Relaxed structures: K2TeO3

In K2TeO3, a fraction x of the K atoms was replaced by Na. Every composition used one cell of 12 atoms with 4 of these sites, and the atoms and the lattice relaxed.

K2TeO3 (P-3), relaxed in SCAN (VASP):
{"group": "P-3", "cell": {"a": 6.271, "c": 6.987}, "sites": [["K", "1a", 0, 0, 0], ["K", "1b", 0, 0, 0.5], ["K", "2d", "1/3", "2/3", 0.6183], ["O", "6g", 0.1028, 0.7236, 0.2618], ["Te", "2d", "1/3", "2/3", 0.1376]]}

K3NaTe2O6 (P-3), relaxed in SCAN (VASP):
{"group": "P-3", "cell": {"a": 6.094, "c": 6.749}, "sites": [["K", "1b", 0, 0, 0.5], ["K", "2d", "1/3", "2/3", 0.61], ["Na", "1a", 0, 0, 0], ["O", "6g", 0.1044, 0.7375, 0.2412], ["Te", "2d", "1/3", "2/3", 0.1115]]}

KNa3Te2O6 (P-3), unstable to distortion according to a learned potential, relaxed in SCAN (VASP):
{"group": "P-3", "cell": {"a": 5.913, "c": 6.355}, "sites": [["K", "1b", 0, 0, 0.5], ["Na", "1a", 0, 0, 0], ["Na", "2d", "1/3", "2/3", 0.6042], ["O", "6g", 0.0634, 0.6844, 0.2495], ["Te", "2d", "1/3", "2/3", 0.1085]]}

Na2TeO3 (P-3), relaxed in SCAN (VASP):
{"group": "P-3", "cell": {"a": 5.742, "c": 6.218}, "sites": [["Na", "1a", 0, 0, 0], ["Na", "1b", 0, 0, 0.5], ["Na", "2d", "1/3", "2/3", 0.6089], ["O", "6g", 0.0697, 0.71, 0.2654], ["Te", "2d", "1/3", "2/3", 0.1233]]}
